Computed properties of In2NS (R-3m)

In2NS was built from In2NTe (R-3m; itself made from InTe by substitution) by replacing Te by S.

Method
The geometry is from PBE (GPAW, 850 eV cutoff) under symmetry constraints. Values from the machine-learned potential PET-OMat-S follow a separate relaxation.

Computing times, on virtual CPUs of a shared server
Method | k-points | One run
PBE (GPAW) | 11×11×11 | 4.1 min on 8 CPUs
PET-OMat-S | n/a | under 1 s on 1 CPU
One run is the wall time to compute the 4-atom cell from scratch, at fixed geometry with those k-points, plus any analysis of its bands, orbitals and charges, which differs between methods.

The density of states is a broadened average over interpolated bands, and can be 20% or more from the value at the Fermi level itself. The formation energy's elemental references include the S8 molecule. The Fermi velocity is from interpolated bands, which at times puts it 10 to 20% too low.

Structure
The crystal is trigonal (R-3m). Its primitive cell in JSON:
{"lattice_angstrom": [[1.8121, 3.1386, 0.0], [-1.8121, 3.1386, 0.0], [0.0, -2.0924, 6.1093]], "species": ["N", "In", "In", "S"], "fractional": [[0.0, 0.0, 0.0], [0.264, 0.264, 0.792], [0.736, 0.736, 0.208], [0.5, 0.5, 0.5]]}

Stability
At 0 K, PET-OMat-S finds no imaginary vibration in a supercell of 32 atoms. In PBE it is unstable against its elements.

Properties
Formation energy (eV/atom): PBE gives 0.057, PET-OMat-S gives 0.022
Volume per atom (Å³): PBE gives 17.37, PET-OMat-S gives 17.48
Bulk modulus (GPa): PET-OMat-S gives 89
Density of states at E_F (states/eV per atom): PBE gives 0.25
Mean Fermi velocity (10⁵ m/s): PBE gives 9.2

It has no band gap in PBE.